Relaxed structures: Sc2GaAlN4

A uniaxial stress strained Sc2GaAlN4 along [110]. Positive strain is tensile. The atoms and the rest of the lattice relaxed, so that the only stress is the imposed one.

Sc2GaAlN4 (I-4), relaxed in r2SCAN:
{"group": "I-4", "cell": {"a": 4.691, "c": 9.15}, "sites": [["Al", "2c", 0, 0.5, 0.25], ["Ga", "2a", 0, 0, 0], ["N", "8g", 0.2222, 0.2561, 0.1279], ["Sc", "2b", 0, 0, 0.5], ["Sc", "2d", 0, 0.5, 0.75]]}

Sc2GaAlN4 (I-4), -3% uniaxial strain along [110], relaxed in r2SCAN:
{"group": "C2", "cell": {"a": 6.434, "b": 9.348, "c": 4.619, "beta": 134.12}, "sites": [["Al", "2b", 0, 0.2503, 0.5], ["Ga", "2a", 0, 0.0006, 0], ["N", "4c", 0.2223, 0.1266, 0.4762], ["N", "4c", 0.2416, 0.3708, 0.9635], ["Sc", "2a", 0, 0.502, 0], ["Sc", "2b", 0, 0.7523, 0.5]]}

Sc2GaAlN4 (I-4), -3% uniaxial strain along [110], relaxed in PBEsol:
{"group": "C2", "cell": {"a": 6.418, "b": 9.335, "c": 4.607, "beta": 134.12}, "sites": [["Al", "2b", 0, 0.2503, 0.5], ["Ga", "2a", 0, 0.0007, 0], ["N", "4c", 0.2243, 0.1264, 0.4778], ["N", "4c", 0.242, 0.3709, 0.9659], ["Sc", "2a", 0, 0.5021, 0], ["Sc", "2b", 0, 0.7523, 0.5]]}

Sc2GaAlN4 (I-4), -1.5% uniaxial strain along [110], relaxed in r2SCAN:
{"group": "C2", "cell": {"a": 6.534, "b": 9.254, "c": 4.655, "beta": 134.57}, "sites": [["Al", "2b", 0, 0.2502, 0.5], ["Ga", "2a", 0, 0.0003, 0], ["N", "4c", 0.2222, 0.1273, 0.4773], ["N", "4c", 0.2428, 0.3714, 0.9648], ["Sc", "2a", 0, 0.501, 0], ["Sc", "2b", 0, 0.7511, 0.5]]}

Sc2GaAlN4 (I-4), -1.5% uniaxial strain along [110], relaxed in PBEsol:
{"group": "C2", "cell": {"a": 6.517, "b": 9.239, "c": 4.642, "beta": 134.57}, "sites": [["Al", "2b", 0, 0.2502, 0.5], ["Ga", "2a", 0, 0.0003, 0], ["N", "4c", 0.2242, 0.1271, 0.4789], ["N", "4c", 0.2432, 0.3716, 0.9672], ["Sc", "2a", 0, 0.5011, 0], ["Sc", "2b", 0, 0.7512, 0.5]]}

Sc2GaAlN4 (I-4), +1.5% uniaxial strain along [110], relaxed in r2SCAN:
{"group": "C2", "cell": {"a": 6.639, "b": 9.033, "c": 4.727, "beta": 134.59}, "sites": [["Al", "2b", 0, 0.7498, 0.5], ["Ga", "2a", 0, 0.9997, 0], ["N", "4c", 0.2223, 0.8727, 0.4774], ["N", "4c", 0.2429, 0.6287, 0.9651], ["Sc", "2a", 0, 0.4989, 0], ["Sc", "2b", 0, 0.2488, 0.5]]}

Sc2GaAlN4 (I-4), +1.5% uniaxial strain along [110], relaxed in PBEsol:
{"group": "C2", "cell": {"a": 6.622, "b": 9.01, "c": 4.715, "beta": 134.59}, "sites": [["Al", "2b", 0, 0.7498, 0.5], ["Ga", "2a", 0, 0.9997, 0], ["N", "4c", 0.2243, 0.8729, 0.479], ["N", "4c", 0.2433, 0.6285, 0.9675], ["Sc", "2a", 0, 0.4989, 0], ["Sc", "2b", 0, 0.2488, 0.5]]}

Sc2GaAlN4 (I-4), +3% uniaxial strain along [110], relaxed in r2SCAN:
{"group": "C2", "cell": {"a": 6.649, "b": 8.901, "c": 4.766, "beta": 134.21}, "sites": [["Al", "2b", 0, 0.7497, 0.5], ["Ga", "2a", 0, 0.9994, 0], ["N", "4c", 0.2224, 0.8734, 0.4766], ["N", "4c", 0.2421, 0.6294, 0.9642], ["Sc", "2a", 0, 0.4978, 0], ["Sc", "2b", 0, 0.2476, 0.5]]}

Sc2GaAlN4 (I-4), +3% uniaxial strain along [110], relaxed in PBEsol:
{"group": "C2", "cell": {"a": 6.633, "b": 8.873, "c": 4.754, "beta": 134.21}, "sites": [["Al", "2b", 0, 0.7496, 0.5], ["Ga", "2a", 0, 0.9993, 0], ["N", "4c", 0.2244, 0.8736, 0.4782], ["N", "4c", 0.2425, 0.6293, 0.9666], ["Sc", "2a", 0, 0.4977, 0], ["Sc", "2b", 0, 0.2475, 0.5]]}

Sc2GaAlN4 (I-4), +3% uniaxial strain along [110], other dimensions held, relaxed in r2SCAN:
{"group": "C2", "cell": {"a": 6.633, "b": 9.151, "c": 4.761, "beta": 134.15}, "sites": [["Al", "2b", 0, 0.7497, 0.5], ["Ga", "2a", 0, 0.9994, 0], ["N", "4c", 0.2229, 0.8733, 0.4771], ["N", "4c", 0.2419, 0.6293, 0.9644], ["Sc", "2a", 0, 0.498, 0], ["Sc", "2b", 0, 0.2478, 0.5]]}

Sc2GaAlN4 (I-4), +3% uniaxial strain along [110], other dimensions held, relaxed in PBEsol:
{"group": "C2", "cell": {"a": 6.616, "b": 9.131, "c": 4.749, "beta": 134.15}, "sites": [["Al", "2b", 0, 0.7496, 0.5], ["Ga", "2a", 0, 0.9993, 0], ["N", "4c", 0.2249, 0.8735, 0.4787], ["N", "4c", 0.2422, 0.6292, 0.9668], ["Sc", "2a", 0, 0.4979, 0], ["Sc", "2b", 0, 0.2477, 0.5]]}
